Orthorhombic CrFeI4 from first principles

The starting structure is that of CrBr2 (P4_2/mnm), with Br replaced by I and half of the Cr replaced by Fe in one ordered arrangement.

The geometry is from PBEsol (VASP, 500 eV cutoff) under symmetry constraints. Values from the machine-learned potential PET-OMat-S follow a separate relaxation.

Computing times, on virtual CPUs of a shared server
Method | k-points | One run
PBEsol (VASP) | 6×6×9 | 3.7 min on 2 CPUs
PET-OMat-S | n/a | under 1 s on 1 CPU
One run is the wall time to compute the 6-atom cell from scratch, at fixed geometry with those k-points, plus any analysis of its bands, orbitals and charges, which differs between methods.

A machine-learned potential finds that this structure, once disturbed, distorts and gains at least 11 meV per atom. The density of states is a broadened average over interpolated bands, and can be 20% or more from the value at the Fermi level itself. PBEsol often misses the gap of magnetic compounds like this one. The formation energy's elemental references include the I2 molecule. Bulk CrFeI4 was computed with one antiparallel order, which can lower its symmetry. At its relaxed geometry under PBEsol, the parallel order ends about 95 meV per magnetic atom higher, and no other order was tried.

Orthorhombic, Cmmm (No. 65), with a = 9.125 Å, b = 9.327 Å, c = 4.109 Å
Cr 2c (0, 1/2, 1/2)
Fe 2a (0, 0, 0)
I 4i (0, 0.302, 0), 4h (0.196, 0, 1/2)

Formation energy (eV/atom): PBEsol gives −0.315, PET-OMat-S gives −0.270
Volume per atom (Å³): PBEsol gives 29.14, PET-OMat-S gives 33.65
Density of states at E_F (states/eV per atom): PBEsol gives 0.77

It has no band gap in PBEsol, and the states at the Fermi level are mainly Fe d and Cr d.

At 0 K, PET-OMat-S finds it unstable, with imaginary vibration at the zone centre (down to 42i cm⁻¹).